Trigonal Al4NP2Sb from first principles

This crystal was derived from Ga4NP2Sb (P3m1; itself made from GaP by substitution) by replacing Ga by Al.

Structure relaxed by r2SCAN in the program VASP. Relaxed separately: PBEsol (VASP) and the machine-learned potential PET-OMat-S.

Computing times, on virtual CPUs of a shared Intel Xeon server
Method | k-points | One run
r2SCAN (VASP) | 12×12×3 | 5.3 min on 1 CPU
PBEsol (VASP) | 12×12×3 | 1.7 min on 1 CPU
r2SCAN+rVV10 (VASP) | 12×12×3 | 7.7 min on 1 CPU
mBEEF (VASP) | 12×12×3 | 4.2 min on 1 CPU
HSE06 (VASP) | 12×12×4 | 22 min on 16 CPUs
PET-OMat-S | n/a | under 1 s on 1 CPU
One run is the wall time to compute the 8-atom cell from scratch, at fixed geometry with those k-points, plus any analysis of its bands, orbitals and charges, which differs between methods. HSE06 (VASP) takes its exact exchange from every second k-point along each axis.

A machine-learned potential finds that this structure, once disturbed, distorts and gains at least 99 meV per atom. The formation energy's elemental references include orthorhombic P. The density of states is a broadened average over interpolated bands, and can be 20% or more from the value at the Fermi level itself.

The crystal is trigonal (P3m1). Its primitive cell in POSCAR format:
Al4NP2Sb
1.0
3.7964 0 0
-1.8982 3.2878 0
0 0 12.6084
N P Al Sb
1 2 4 1
Direct
0.3333 0.6667 0.1853
0.6667 0.3333 0.407
0.6667 0.3333 0.9684
0.6667 0.3333 0.2181
0.3333 0.6667 0.0373
0.6667 0.3333 0.7821
0.3333 0.6667 0.4691
0.3333 0.6667 0.6808

Method | Formation energy (eV/atom) | Volume per atom (Å³) | Bulk modulus (GPa) | Density of states at E_F (states/eV per atom)
r2SCAN | −0.466 | 19.67 | n/a | 0.08
PBEsol | −0.346 | 19.58 | n/a | 0.15
PET-OMat-S | −0.376 | 19.93 | 78 | n/a

It has no band gap in r2SCAN. It has none in HSE06 either.

At 0 K, PET-OMat-S finds it unstable, with imaginary vibration in a supercell of 32 atoms (down to 111i cm⁻¹).